InGa3Al4Sb4As4 (P1)

InGa3Al4Sb4As4 was derived from InGa3Al4As8 (C2; itself made from AlAs by substitution) by replacing 50% of the As by Sb in an ordered pattern.

HSE06: hybrid DFT (VASP), gave the structure
r2SCAN: meta-GGA DFT (VASP), relaxed for itself
PET-OMAD-S: machine-learned potential, relaxed for itself

Computing times, on virtual CPUs of a shared Intel Xeon server
Method | k-points | One run
HSE06 (VASP) | 2×2×2 | 6.5 min on 16 CPUs
r2SCAN (VASP) | 4×4×5 | 4 min on 16 CPUs
MVS (VASP) | 4×4×5 | 5.5 min on 8 CPUs
B1WC (VASP) | 2×2×3 | 4 min on 16 CPUs
PET-OMAD-S | n/a | under 1 s on 1 CPU
One run is the wall time to compute the 16-atom cell from scratch, at fixed geometry with those k-points, plus any analysis of its bands, orbitals and charges, which differs between methods. Semilocal runs correct the energies, forces and stresses of HSE06 (VASP) for a coarse k-mesh, and a single run's time leaves them out.

Spin-orbit coupling is left out of the properties listed below, though the crystal holds Sb. The HSE06 k-mesh is coarse, which can put its gap about 0.05 eV off.

The crystal is triclinic (P1). Its primitive cell in extended XYZ format, in Å:
16
Lattice="5.9616 -5.9592 -0.0017 5.9777 5.9753 -0.0022 -5.9716 -0.0083 5.9736" pbc="T T T"
Al 5.971 0.004 5.859
Al 2.983 -2.983 5.856
Al -2.983 -0.007 3.104
Al 2.982 2.99 5.848
Ga 0.002 2.979 3.076
Ga -0.004 -2.98 3.079
Ga -0.005 0.001 5.888
Sb 4.479 4.484 1.487
Sb 1.452 1.539 1.438
Sb 7.473 1.504 1.489
Sb 4.509 -1.534 1.443
As 1.493 4.476 4.471
As -1.488 1.487 4.477
As 4.543 1.561 4.537
As 1.426 -1.548 4.539
In 2.981 0.007 3.111

Method | Band gap (eV) | Formation energy (eV/atom) | Volume per atom (Å³) | Bulk modulus (GPa)
HSE06 | 0.83 | −0.358 | 26.59 | n/a
r2SCAN | 0.47 | −0.343 | 26.63 | n/a
PET-OMAD-S | n/a | −0.202 | 26.42 | 55

In HSE06 the gap is direct; the conduction edge is mainly Ga s and As s. MVS in the program VASP disagrees on the band gap, giving 1.19 eV. Local-orbital LDA in the program SIESTA disagrees on the band gap, giving 0.11 eV.

At 0 K, PET-OMAD-S finds no imaginary vibration at the zone centre. Its HSE06 energy of mixing from InGa3Al4As8 and InGa3Al4Sb8 in the C2 structure is +35 meV/atom.